Monoclinic In2Te2ClBr from first principles

This crystal was built from Al2Te2ClBr (Cm) by replacing Al by In.

HSE06+D3: hybrid DFT (VASP), gave the structure
r2SCAN+D3(BJ): meta-GGA DFT (our DFT code), relaxed for itself
r2SCAN+rVV10+SOC: meta-GGA DFT (our DFT code), relaxed for itself
MS-PBEl: meta-GGA DFT (VASP), at the HSE06+D3 geometry

Computing times, on virtual CPUs of a shared Intel Xeon server
Method | k-points | One run
HSE06+D3 (VASP) | 4×3×4 | not given
r2SCAN+D3(BJ) (our DFT code) | 6×4×6 | 2.7 min on 1 CPU
MS-PBEl (VASP) | 6×4×6 | not given
r2SCAN+rVV10+SOC (our DFT code) | 6×4×6 | 2.6 min on 2 CPUs
revM06 (VASP) | 3×2×3 | not given
One run is the wall time to compute the 6-atom cell from scratch, at fixed geometry with those k-points, plus any analysis of its bands, orbitals and charges, which differs between methods. Semilocal runs correct the energies, forces and stresses of HSE06+D3 (VASP) for a coarse k-mesh, and a single run's time leaves them out.

The formation energy's elemental references include the Br2 molecule. HSE06+D3 (VASP): In tests on layered crystals, this functional mostly had a layer's own lattice within 1%, but put the layers 2 to 3% too far apart. MS-PBEl is a meta-GGA “made simple”, meant for molecules on metals. MS-PBEl typically makes a semiconductor's gap 0.7 eV too narrow. The HSE06+D3 k-mesh is coarse, which can put its gap about 0.05 eV off.

The crystal is monoclinic (Cm). Its primitive cell in fractional coordinates:
a, b, c = 4.364, 6.603, 8.041 Å; α, β, γ = 96.59°, 105.75°, 90°
In 0.0183 0.0448 0.0366
In 0.3315 0.0894 0.6631
Cl 0.2315 0.3319 0.463
Br 0.124 0.7878 0.2481
Te 0.5051 0.3074 0.0103
Te 0.8453 0.8272 0.6905

At 0 K, rVV10 in our DFT code finds no imaginary vibration at the zone centre.

Property | HSE06+D3 | r2SCAN+D3(BJ) | r2SCAN+rVV10+SOC | MS-PBEl
Band gap (eV) | 2.18 | 1.48 | 1.29 | 1.60
Formation energy (eV/atom) | n/a | −0.799 | −0.792 | n/a
Volume per atom (Å³) | 36.91 | 34.46 | 34.11 | n/a
Harmonic-mean electron mass (m_e) | 0.358 | 0.328 | 0.332 | 0.374
Harmonic-mean hole mass (m_e) | 0.98 | 1.27 | 0.55 | 1.00

In HSE06+D3 the gap is indirect; the valence edge is mainly Te p. revM06 typically makes a semiconductor's gap 1.3 eV too wide. The hybrid revM06 in the program VASP disagrees on the band gap, giving 3.70 eV.